Relaxed structures: Hf2ZrSn2S10

Sheets with different numbers of layers were taken from layered Hf2ZrSn2S10, stacked as in the bulk. Each sheet stands free in vacuum, and its atoms and in-plane lattice relaxed.

Hf2ZrSn2S10 (Cm), relaxed in rVV10:
{"group": "Cm", "cell": {"a": 13.319, "b": 3.693, "c": 14.313, "beta": 93.83}, "sites": [["Hf", "2a", 0.091, 0.5, 0.7921], ["Hf", "2a", 0.4, 0, 0.1998], ["S", "2a", 0.0323, 0, 0.185], ["S", "2a", 0.0729, 0.5, 0.616], ["S", "2a", 0.1329, 0.5, 0.9772], ["S", "2a", 0.1661, 0, 0.4224], ["S", "2a", 0.2273, 0, 0.7874], ["S", "2a", 0.2671, 0.5, 0.2137], ["S", "2a", 0.3394, 0.5, 0.5862], ["S", "2a", 0.3652, 0, 0.0175], ["S", "2a", 0.4337, 0, 0.3817], ["S", "2a", 0.4626, 0.5, 0.8128], ["Sn", "2a", 0.0007, 0, 0.0004], ["Sn", "2a", 0.2975, 0.5, 0.3979], ["Zr", "2a", 0.2111, 0, 0.6099]]}

Hf2ZrSn2S10 (Cm), relaxed in r2SCAN+rVV10:
{"group": "Cm", "cell": {"a": 13.392, "b": 3.644, "c": 14.132, "beta": 92.81}, "sites": [["Hf", "2a", 0.0925, 0.5, 0.7942], ["Hf", "2a", 0.3997, 0, 0.1996], ["S", "2a", 0.0302, 0, 0.1826], ["S", "2a", 0.0739, 0.5, 0.6172], ["S", "2a", 0.1289, 0.5, 0.9782], ["S", "2a", 0.1704, 0, 0.4213], ["S", "2a", 0.2259, 0, 0.7866], ["S", "2a", 0.2691, 0.5, 0.2161], ["S", "2a", 0.3377, 0.5, 0.5838], ["S", "2a", 0.3674, 0, 0.0176], ["S", "2a", 0.4317, 0, 0.3813], ["S", "2a", 0.4646, 0.5, 0.8151], ["Sn", "2a", 0.2994, 0.5, 0.3987], ["Sn", "2a", 0.4993, 0.5, 0.9999], ["Zr", "2a", 0.2093, 0, 0.6079]]}

A sheet of Hf2ZrSn2S10 (Cm), 1 layer, relaxed in r2SCAN+D3(BJ):
15
Lattice="16.0395 -0.0052 0 -0.4134 3.6232 0 0 0 16.0973" pbc="T T F"
S 2.15 0.245 6.498
S 14.789 1.687 6.542
S 11.429 3.139 6.571
S 8.414 0.96 6.668
S 5.154 2.423 6.678
Hf 2.986 2.176 7.894
Sn -0.001 0 7.998
Hf 12.671 1.446 8.008
Sn 9.305 2.897 8.046
Zr 6.289 0.718 8.256
S 0.862 1.933 9.408
S 4.089 0.466 9.459
S 10.569 1.206 9.494
S 13.49 3.374 9.454
S 7.187 2.655 9.622

A sheet of Hf2ZrSn2S10 (Cm), 1 layer, relaxed in rVV10:
15
Lattice="16.265 -0.0018 0 -0.4184 3.6673 0 0 0 16.0973" pbc="T T F"
S 2.209 0.252 6.44
S 14.982 1.709 6.511
S 11.604 3.181 6.55
S 8.492 0.969 6.67
S 5.264 2.458 6.685
Hf 3.05 2.205 7.832
Sn 0.001 0 7.994
Hf 12.849 1.466 8.01
Sn 9.436 2.934 8.044
Zr 6.359 0.726 8.324
S 0.91 1.961 9.406
S 4.115 0.469 9.456
S 10.73 1.224 9.522
S 13.666 3.417 9.473
S 7.259 2.686 9.68

A sheet of Hf2ZrSn2S10 (Cm), 1 layer, relaxed in r2SCAN+rVV10:
15
Lattice="16.0292 -0.0054 0 -0.4132 3.6214 0 0 0 16.0973" pbc="T T F"
S 2.149 0.245 6.498
S 14.779 1.686 6.539
S 11.421 3.137 6.569
S 8.408 0.959 6.668
S 5.151 2.422 6.679
Hf 2.984 2.175 7.895
Sn 16.028 -0.006 7.997
Hf 12.663 1.445 8.006
Sn 9.3 2.895 8.047
Zr 6.285 0.717 8.257
S 0.86 1.932 9.408
S 4.084 0.466 9.461
S 10.564 1.205 9.494
S 13.481 3.372 9.453
S 7.184 2.654 9.624

A sheet of Hf2ZrSn2S10 (Cm), 2 layers, relaxed in r2SCAN+D3(BJ):
30
Lattice="16.0331 -0.0052 0 -0.4132 3.6219 0 0 0 21.973" pbc="T T F"
S 2.139 0.244 6.469
S 14.778 1.686 6.532
S 8.425 0.961 6.615
S 5.141 2.421 6.616
S 11.436 3.139 6.553
Hf 2.986 2.175 7.86
Sn 0.001 0 7.98
Hf 12.665 1.445 8.007
Sn 9.305 2.896 8.003
Zr 6.287 0.717 8.183
S 4.101 0.468 9.408
S 0.87 1.934 9.387
S 13.486 3.373 9.442
S 10.55 1.204 9.467
S 7.178 2.653 9.557
S 5.002 2.405 12.43
S 2.024 0.231 12.467
S 14.704 1.678 12.483
S 8.407 0.959 12.577
S 11.273 3.121 12.553
Hf 6.256 0.714 13.823
Sn 12.57 1.434 13.942
Sn 2.852 2.16 13.93
Hf 15.523 3.606 13.922
Zr 9.146 2.878 14.135
S 4.132 0.471 15.337
S 0.717 1.916 15.376
S 6.96 2.629 15.373
S 13.413 3.365 15.394
S 10.455 1.193 15.507

A sheet of Hf2ZrSn2S10 (Cm), 2 layers, relaxed in rVV10:
30
Lattice="16.2753 -0.0014 0 -0.4186 3.6689 0 0 0 21.973" pbc="T T F"
S 2.197 0.251 6.448
S 14.995 1.711 6.541
S 8.526 0.973 6.62
S 5.248 2.457 6.625
S 11.635 3.186 6.558
Hf 3.056 2.207 7.829
Sn 0.008 0.001 8.017
Hf 12.859 1.467 8.039
Sn 9.45 2.936 8.014
Zr 6.372 0.727 8.24
S 4.153 0.474 9.426
S 0.928 1.964 9.429
S 10.72 1.223 9.518
S 13.674 3.418 9.495
S 7.261 2.687 9.611
S 2.042 0.233 12.415
S 14.944 1.705 12.428
S 5.102 2.44 12.375
S 11.394 3.158 12.51
S 8.553 0.976 12.565
Hf 6.364 0.726 13.77
Sn 12.756 1.455 13.893
Sn 2.893 2.188 13.914
Hf 15.754 3.656 13.894
Zr 9.263 2.915 14.174
S 4.216 0.481 15.332
S 0.703 1.939 15.371
S 7.041 2.662 15.368
S 13.619 3.412 15.38
S 10.588 1.208 15.528

A sheet of Hf2ZrSn2S10 (Cm), 2 layers, relaxed in r2SCAN+rVV10:
30
Lattice="16.0306 -0.0054 0 -0.4132 3.6216 0 0 0 21.973" pbc="T T F"
S 2.137 0.244 6.463
S 14.774 1.686 6.524
S 11.433 3.139 6.547
S 8.421 0.961 6.608
S 5.137 2.421 6.61
Hf 2.983 2.175 7.856
Sn -0.001 0 7.972
Hf 12.662 1.445 8.001
Sn 9.302 2.896 7.997
Zr 6.284 0.717 8.177
S 4.098 0.468 9.405
S 0.867 1.933 9.384
S 13.482 3.373 9.438
S 10.547 1.203 9.464
S 7.175 2.653 9.554
S 5.004 2.405 12.434
S 2.027 0.231 12.467
S 14.703 1.677 12.484
S 8.409 0.959 12.584
S 11.272 3.12 12.559
Hf 6.257 0.714 13.829
Sn 12.571 1.434 13.949
Sn 2.853 2.16 13.934
Hf 15.523 3.605 13.922
Zr 9.146 2.878 14.145
S 4.132 0.471 15.342
S 0.718 1.916 15.378
S 6.959 2.628 15.382
S 13.416 3.365 15.399
S 10.457 1.193 15.518
